Relaxed structures: IrZnGa

Films of IrZnGa with (10-10) faces were cut to different thicknesses. Each has the bulk's composition, and bare surfaces. Indices refer to the conventional cell of the ordered crystal (P-62m). The in-plane lattice was held at the bulk's, and all atoms relaxed.

IrZnGa (P-62m), relaxed in PBEsol:
{"group": "P-62m", "cell": {"a": 7.099, "c": 2.964}, "sites": [["Ga", "3g", 0, 0.7109, 0.5], ["Ir", "1a", 0, 0, 0], ["Ir", "2d", "1/3", "2/3", 0.5], ["Zn", "3f", 0, 0.384, 0]]}

The (10-10) surface of IrZnGa (P-62m), 8.2 Å film, relaxed in r2SCAN:
12
Lattice="7.1063 0 0 0 2.9954 0 0 0 19.15" pbc="T T F"
Ga 1.557 1.498 6.477
Ir 3.549 0 6.556
Zn 6.175 0 6.641
Ga 4.545 1.498 8.259
Ir 0.048 1.498 8.555
Zn 2.228 0 8.875
Zn 5.781 0 10.275
Ir 3.601 1.498 10.595
Ga 0.992 1.498 10.891
Zn 2.621 0 12.509
Ir 7.102 0 12.594
Ga 5.11 1.498 12.673

The (10-10) surface of IrZnGa (P-62m), 8.2 Å film, relaxed in PBEsol:
12
Lattice="7.0989 0 0 0 2.9635 0 0 0 19.15" pbc="T T F"
Ga 1.549 1.482 6.474
Ir 3.553 0 6.558
Zn 6.165 0 6.623
Ga 4.548 1.482 8.274
Ir 0.041 1.482 8.555
Zn 2.227 0 8.863
Zn 5.776 0 10.287
Ir 3.591 1.482 10.595
Ga 0.999 1.482 10.876
Zn 2.615 0 12.527
Ir 0.003 0 12.592
Ga 5.099 1.482 12.676

The (10-10) surface of IrZnGa (P-62m), 14.4 Å film, relaxed in r2SCAN:
21
Lattice="7.1063 0 0 0 2.9954 0 0 0 25.3" pbc="T T F"
Ga 1.54 1.498 6.496
Ir 3.538 0 6.55
Zn 6.171 0 6.644
Ga 4.533 1.498 8.253
Ir 0.023 1.498 8.571
Zn 2.214 0 8.864
Zn 5.737 0 10.263
Ir 3.574 1.498 10.601
Ga 1.053 1.498 10.878
Ir 0.019 0 12.65
Zn 2.756 0 12.65
Ga 5.085 1.498 12.65
Ga 1.053 1.498 14.422
Ir 3.574 1.498 14.699
Zn 5.737 0 15.037
Zn 2.214 0 16.436
Ir 0.023 1.498 16.729
Ga 4.533 1.498 17.047
Ir 3.538 0 18.75
Zn 6.171 0 18.656
Ga 1.54 1.498 18.804

The (10-10) surface of IrZnGa (P-62m), 14.4 Å film, relaxed in PBEsol:
21
Lattice="7.0989 0 0 0 2.9635 0 0 0 25.3" pbc="T T F"
Ga 1.535 1.482 6.496
Ir 3.544 0 6.551
Zn 6.163 0 6.626
Ga 4.536 1.482 8.269
Ir 0.02 1.482 8.571
Zn 2.213 0 8.856
Zn 5.739 0 10.277
Ir 3.566 1.482 10.604
Ga 1.049 1.482 10.871
Ir 0.018 0 12.65
Zn 2.742 0 12.65
Ga 5.071 1.482 12.65
Ga 1.049 1.482 14.429
Ir 3.566 1.482 14.696
Zn 5.739 0 15.023
Zn 2.213 0 16.444
Ir 0.02 1.482 16.729
Ga 4.536 1.482 17.031
Ir 3.544 0 18.749
Zn 6.163 0 18.674
Ga 1.535 1.482 18.804

The (10-10) surface of IrZnGa (P-62m), 20.5 Å film, relaxed in r2SCAN:
30
Lattice="7.1063 0 0 0 2.9954 0 0 0 31.45" pbc="T T F"
Ir 3.546 0 6.544
Ga 1.549 1.498 6.478
Zn 6.181 0 6.641
Ga 4.543 1.498 8.244
Ir 0.038 1.498 8.558
Zn 2.226 0 8.857
Zn 5.753 0 10.258
Ir 3.586 1.498 10.592
Ga 1.052 1.498 10.878
Ir 0.007 0 12.646
Zn 2.743 0 12.635
Ga 5.068 1.498 12.663
Ga 0.999 1.498 14.437
Ir 3.523 1.498 14.689
Zn 5.715 0 15.015
Zn 2.162 0 16.435
Ir 7.076 1.498 16.761
Ga 4.552 1.498 17.013
Ir 3.56 0 18.804
Zn 6.296 0 18.815
Ga 1.515 1.498 18.787
Ga 4.606 1.498 20.572
Ir 0.032 1.498 20.858
Zn 2.2 0 21.192
Zn 5.779 0 22.593
Ir 3.591 1.498 22.892
Ga 0.99 1.498 23.206
Zn 2.627 0 24.809
Ir 7.099 0 24.906
Ga 5.102 1.498 24.972

The (10-10) surface of IrZnGa (P-62m), 20.5 Å film, relaxed in PBEsol:
30
Lattice="7.0989 0 0 0 2.9635 0 0 0 31.45" pbc="T T F"
Ir 3.548 0 6.548
Ga 1.54 1.482 6.48
Zn 6.17 0 6.623
Ga 4.541 1.482 8.264
Ir 0.029 1.482 8.559
Zn 2.219 0 8.852
Zn 5.75 0 10.275
Ir 3.571 1.482 10.597
Ga 1.043 1.482 10.871
Ir 0.009 0 12.649
Zn 2.733 0 12.642
Ga 5.058 1.482 12.658
Ga 1.011 1.482 14.44
Ir 3.533 1.482 14.69
Zn 5.725 0 15.011
Zn 2.175 0 16.439
Ir 7.082 1.482 16.76
Ga 4.561 1.482 17.01
Ir 3.559 0 18.802
Zn 6.282 0 18.808
Ga 1.508 1.482 18.792
Ga 4.593 1.482 20.579
Ir 0.022 1.482 20.853
Zn 2.2 0 21.175
Zn 5.769 0 22.599
Ir 3.578 1.482 22.891
Ga 0.991 1.482 23.186
Zn 2.62 0 24.827
Ir 7.098 0 24.902
Ga 5.089 1.482 24.97
